Computed properties of Ba2PtHgN (P4/mmm)

Ba2PtHgN was modelled from Ba2RuZnN (P4/mmm) by replacing Zn by Hg, then replacing Ru by Pt.

Method
The geometry is from r2SCAN (our DFT code, 500 eV cutoff) under symmetry constraints. Values from the hybrid HSE06 (our DFT code), PBEsol (VASP) and the machine-learned potential MACE-MPA-0 follow a separate relaxation.

Computing times, on virtual CPUs of a shared AMD EPYC server
Method | k-points | One run
r2SCAN (our DFT code) | 7×7×11 | 47 s on 1 CPU
r2SCAN (VASP) | 7×7×11 | not given
PBEsol (VASP) | 7×7×11 | not given
r2SCAN+SOC (our DFT code) | 7×7×11 | 94 s on 1 CPU
HSE06 (our DFT code) | 6×6×9 | 55 s on 4 CPUs
HISS (our DFT code) | 6×6×9 | 45 s on 4 CPUs
MACE-MPA-0 | n/a | under 1 s on 1 CPU
One run is the wall time to compute the 5-atom cell from scratch, at fixed geometry with those k-points, plus any analysis of its bands, orbitals and charges, which differs between methods.

HSE06 tends to make a metal's bands too wide and its moments too large, so a GGA is often nearer to measurement. The density of states is a broadened average over interpolated bands, and can be 20% or more from the value at the Fermi level itself.

Structure
The crystal is tetragonal (P4/mmm). Its primitive cell in POSCAR format:
Ba2PtHgN
1.0
5.8715 0 0
0 5.8715 0
0 0 3.8446
N Hg Pt Ba
1 1 1 2
Direct
0 0 0.5
0.5 0.5 0
0 0 0
0 0.5 0.5
0.5 0 0.5

Stability
At 0 K, LDA in our DFT code finds no imaginary vibration at the zone centre.

Properties
Formation energy (eV/atom): r2SCAN gives −0.657, HSE06 gives −0.542, PBEsol gives −0.636, MACE-MPA-0 gives −0.477
Volume per atom (Å³): r2SCAN gives 26.51, HSE06 gives 26.59, PBEsol gives 25.48, MACE-MPA-0 gives 27.62
Bulk modulus (GPa): HSE06 gives 57, MACE-MPA-0 gives 45
Density of states at E_F (states/eV per atom): r2SCAN gives 0.68, HSE06 gives 0.57, PBEsol gives 0.67
Shear modulus (GPa): HSE06 gives 24, MACE-MPA-0 gives 20
Debye temperature from elasticity (K): HSE06 gives 188, MACE-MPA-0 gives 171
Highest phonon at Γ (cm⁻¹): HSE06 gives 767, MACE-MPA-0 gives 673

It has no band gap in r2SCAN. It has none in HSE06 or HISS either.